Computed properties of Pa3Sb4 (I-43d)

The starting structure is Materials Project mp-19987.

r2SCAN: meta-GGA DFT (our DFT code), gave the structure
PBEsol: plane-wave DFT (our DFT code), relaxed for itself
SevenNet-l3i5: machine-learned potential, relaxed for itself

Computing times, on virtual CPUs of a shared Intel Xeon (Granite Rapids) server
Method | k-points | One run
r2SCAN (our DFT code) | 5×5×5 | 82 s on 4 CPUs
r2SCAN (VASP) | 5×5×5 | not given
PBEsol (our DFT code) | 5×5×5 | 3.6 min on 1 CPU
LAK (VASP) | 5×5×5 | not given
SevenNet-l3i5 | n/a | under 1 s on 1 CPU
One run is the wall time to compute the 14-atom cell from scratch, at fixed geometry with those k-points, plus any analysis of its bands, orbitals and charges, which differs between methods.

The density of states is a broadened average over interpolated bands, and can be 20% or more from the value at the Fermi level itself.

Property | r2SCAN | PBEsol | SevenNet-l3i5
Formation energy (eV/atom) | −0.625 | −0.528 | −0.545
Bulk modulus (GPa) | n/a | 100 | 77
Density of states within 0.4 eV of E_F (states/eV per atom) | 2.23 | 2.14 | n/a
Shear modulus (GPa) | n/a | 49 | 28

At 0 K, PBEsol finds no imaginary vibration at the zone centre.

data_Pa3Sb4
_symmetry_space_group_name_H-M 'I-43d'
_symmetry_Int_Tables_number 220
_cell_length_a 9.145
_cell_length_b 9.145
_cell_length_c 9.145
_cell_angle_alpha 90
_cell_angle_beta 90
_cell_angle_gamma 90
loop_
_atom_site_label
_atom_site_fract_x
_atom_site_fract_y
_atom_site_fract_z
Sb1 0.0791 0.0791 0.0791
Pa1 0 0.25 0.375